Relaxed structures: Co2AgCu

Films of Co2AgCu with (11-20) faces were cut to different thicknesses. Each has the bulk's composition, and bare surfaces. Indices refer to the conventional cell of the ordered crystal (R-3m). The in-plane lattice was held at the bulk's, and all atoms relaxed.

Co2AgCu (R-3m), spin-polarized, relaxed in PBEsol:
{"group": "R-3m", "cell": {"a": 2.583, "c": 25.721}, "sites": [["Ag", "3b", 0, 0, 0.5], ["Co", "6c", 0, 0, 0.2554], ["Cu", "3a", 0, 0, 0]]}

The (11-20) surface of Co2AgCu (R-3m), 3.9 Å film, spin-polarized, relaxed in r2SCAN:
12
Lattice="8.9562 0.0372 0 -0.7703 4.4283 0 0 0 15.5831" pbc="T T F"
Ag 4.478 0.019 6.29
Cu -0.385 2.214 6.616
Co 1.9 1.19 6.736
Co 6.286 3.275 6.736
Cu 0 0 7.792
Co 6.639 1.054 7.792
Ag 4.093 2.233 7.792
Co 1.547 3.411 7.792
Co 1.9 1.19 8.848
Co 6.286 3.275 8.848
Cu -0.385 2.214 8.967
Ag 4.478 0.019 9.293

The (11-20) surface of Co2AgCu (R-3m), 3.9 Å film, spin-polarized, relaxed in PBEsol:
12
Lattice="8.7023 0 0 -0.7668 4.4079 0 0 0 15.5831" pbc="T T F"
Ag 4.351 0 6.313
Cu -0.383 2.204 6.615
Co 1.855 1.147 6.735
Co 6.08 3.261 6.735
Cu 0 0 7.792
Co 6.433 1.047 7.792
Ag 3.968 2.204 7.792
Co 1.502 3.361 7.792
Co 1.855 1.147 8.849
Co 6.08 3.261 8.849
Cu -0.383 2.204 8.968
Ag 4.351 0 9.27

The (11-20) surface of Co2AgCu (R-3m), 5.2 Å film, spin-polarized, relaxed in r2SCAN:
16
Lattice="8.9562 0.0372 0 -0.7703 4.4283 0 0 0 16.8747" pbc="T T F"
Ag 4.478 0.019 6.232
Cu -0.385 2.214 6.705
Co 1.877 1.139 6.764
Co 6.309 3.327 6.764
Ag 4.093 2.233 7.651
Cu 0 0 7.754
Co 6.617 1.072 7.782
Co 1.569 3.394 7.782
Co 1.954 1.18 9.093
Cu -0.385 2.214 9.121
Co 6.232 3.286 9.093
Ag 4.478 0.019 9.224
Co 6.694 1.112 10.11
Co 1.492 3.353 10.11
Cu 0 0 10.17
Ag 4.093 2.233 10.643

The (11-20) surface of Co2AgCu (R-3m), 5.2 Å film, spin-polarized, relaxed in PBEsol:
16
Lattice="8.7023 0 0 -0.7668 4.4079 0 0 0 16.8747" pbc="T T F"
Ag 4.351 0 6.25
Cu -0.383 2.204 6.67
Co 1.846 1.124 6.828
Co 6.09 3.283 6.828
Ag 3.968 2.204 7.684
Cu 0 0 7.767
Co 6.425 1.063 7.766
Co 1.51 3.345 7.766
Co 1.894 1.141 9.108
Cu -0.383 2.204 9.108
Co 6.042 3.267 9.108
Ag 4.351 0 9.19
Co 6.473 1.079 10.047
Co 1.463 3.328 10.047
Cu 0 0 10.205
Ag 3.968 2.204 10.625

The (11-20) surface of Co2AgCu (R-3m), 6.5 Å film, spin-polarized, relaxed in r2SCAN:
20
Lattice="8.9562 0.0372 0 -0.7703 4.4283 0 0 0 18.1662" pbc="T T F"
Ag 4.478 0.019 6.149
Cu -0.385 2.214 6.704
Co 1.86 1.103 6.778
Co 6.326 3.362 6.778
Ag 4.093 2.233 7.58
Cu 0 0 7.839
Co 6.62 1.096 7.84
Co 1.566 3.37 7.84
Ag 4.478 0.019 9.083
Co 1.937 1.175 9.083
Cu -0.385 2.214 9.083
Co 6.249 3.29 9.083
Cu 0 0 10.327
Co 6.62 1.096 10.327
Co 1.566 3.37 10.327
Ag 4.093 2.233 10.587
Co 1.86 1.103 11.388
Co 6.326 3.362 11.388
Cu -0.385 2.214 11.463
Ag 4.478 0.019 12.017

The (11-20) surface of Co2AgCu (R-3m), 6.5 Å film, spin-polarized, relaxed in PBEsol:
20
Lattice="8.7023 0 0 -0.7668 4.4079 0 0 0 18.1662" pbc="T T F"
Ag 4.351 0 6.204
Cu -0.383 2.204 6.688
Co 1.836 1.105 6.828
Co 6.1 3.303 6.828
Ag 3.968 2.204 7.614
Cu 0 0 7.821
Co 6.44 1.083 7.847
Co 1.495 3.324 7.847
Ag 4.351 0 9.083
Co 1.89 1.12 9.083
Cu -0.383 2.204 9.083
Co 6.045 3.288 9.083
Cu 0 0 10.345
Co 6.44 1.083 10.32
Co 1.495 3.324 10.32
Ag 3.968 2.204 10.553
Co 1.836 1.105 11.338
Co 6.1 3.303 11.338
Cu -0.383 2.204 11.478
Ag 4.351 0 11.963

The (11-20) surface of Co2AgCu (R-3m), 7.7 Å film, spin-polarized, relaxed in r2SCAN:
24
Lattice="8.9562 0.0372 0 -0.7703 4.4283 0 0 0 19.4578" pbc="T T F"
Ag 4.478 0.019 6.087
Cu -0.385 2.214 6.748
Co 1.857 1.091 6.813
Co 6.329 3.375 6.813
Ag 4.093 2.233 7.504
Cu 0 0 7.867
Co 6.615 1.125 7.868
Co 1.571 3.341 7.868
Ag 4.478 0.019 9.011
Co 1.926 1.158 9.141
Cu -0.385 2.214 9.139
Co 6.26 3.308 9.141
Cu 0 0 10.319
Co 6.645 1.094 10.316
Co 1.541 3.372 10.316
Ag 4.093 2.233 10.447
Co 1.956 1.127 11.59
Cu -0.385 2.214 11.591
Co 6.23 3.339 11.59
Ag 4.478 0.019 11.954
Co 6.714 1.161 12.645
Co 1.471 3.305 12.645
Cu 0 0 12.71
Ag 4.093 2.233 13.371

The (11-20) surface of Co2AgCu (R-3m), 7.7 Å film, spin-polarized, relaxed in PBEsol:
24
Lattice="8.7023 0 0 -0.7668 4.4079 0 0 0 19.4578" pbc="T T F"
Ag 4.351 0 6.171
Cu -0.383 2.204 6.719
Co 1.831 1.086 6.888
Co 6.104 3.322 6.888
Ag 3.968 2.204 7.573
Co 6.44 1.096 7.841
Co 1.495 3.312 7.841
Cu 0 0 7.878
Ag 4.351 0 9.013
Cu -0.383 2.204 9.116
Co 1.878 1.123 9.163
Co 6.057 3.285 9.163
Cu 0 0 10.342
Co 6.441 1.081 10.295
Co 1.495 3.327 10.295
Ag 3.968 2.204 10.445
Co 1.879 1.108 11.617
Cu -0.383 2.204 11.58
Co 6.057 3.3 11.617
Ag 4.351 0 11.884
Co 6.488 1.118 12.57
Co 1.448 3.29 12.57
Cu 0 0 12.739
Ag 3.968 2.204 13.286
